Crystal record: PbMg2I3Br3 (Pm)

PbMg2I3Br3 was modelled from PbCd2I6 (R3m; itself made from CdI2 by substitution) by replacing Cd by Mg, then replacing 50% of the I by Br in an ordered pattern.

Method
VASP relaxed the cell in PBE+D3(BJ), with PBE PAW potentials (Mg, Br, I, Pb_d), a 450 eV cutoff, Gaussian smearing of 0.02 eV. That geometry also served for the hybrid HSE06@PBE (GPAW).

Computing times, on virtual CPUs of a shared server
Method | k-points | One run
PBE+D3(BJ) (VASP) | 5×3×1 | not given
TPSS (VASP) | 5×3×1 | not given
HSE06@PBE (GPAW) | 3×2×1 | 2.3 min on 6 CPUs
One run is the wall time to compute the 18-atom cell from scratch, at fixed geometry with those k-points, plus any analysis of its bands, orbitals and charges, which differs between methods.

The HSE06@PBE k-mesh misses a band edge, which was reached by a step of 0.21 eV along the PBE+D3(BJ) bands. Spin-orbit coupling is left out of the properties listed below, though the crystal holds I and Pb. The formation energy's elemental references include the Br2 molecule and the I2 molecule.

Structure
The crystal is monoclinic (Pm). Its primitive cell in extended XYZ format, in Å:
18
Lattice="0 3.5664 2.0591 -0.0601 3.5177 -6.0928 -20.3172 -1.0867 1.8822" pbc="T T T"
Mg -20.188 -1.079 1.87
Mg -20.218 2.462 -0.146
Mg -13.664 1.114 2.188
Mg -13.716 1.091 -1.89
Br -1.317 4.71 -4.041
Br -18.804 1.3 1.867
Br -8.665 3.679 -2.255
Br -12.307 2.291 0.15
Br -15.113 3.464 -1.882
Br -4.916 2.536 -0.274
I -1.595 1.174 -2.033
I -18.524 1.272 -2.203
I -8.944 0.154 -0.267
I -12.013 2.268 -3.929
I -15.386 -0.099 0.171
I -4.681 2.536 -4.392
Pb -6.858 4.877 -4.328
Pb -6.775 1.332 -2.308

Properties
Property | PBE+D3(BJ) | HSE06@PBE
Band gap (eV) | 2.37 | 2.97
Formation energy (eV/atom) | −1.340 | n/a
Volume per atom (Å³) | 32.73 | n/a

In PBE+D3(BJ) the gap is indirect; the valence edge is mainly I p and Br p; the conduction edge is mainly Pb p and Br p. Local-orbital PBEsol+D3(BJ) in the program SIESTA disagrees on the volume per atom, giving 30.00 Å³.

Stability
At 0 K, the machine-learned potential PET-OMat-S+D3(BJ) finds no imaginary vibration in a supercell of 36 atoms. Its PBE+D3(BJ) energy of mixing from PbMg2I6 and PbMg2Br6 in the R3m structure is +8 meV/atom.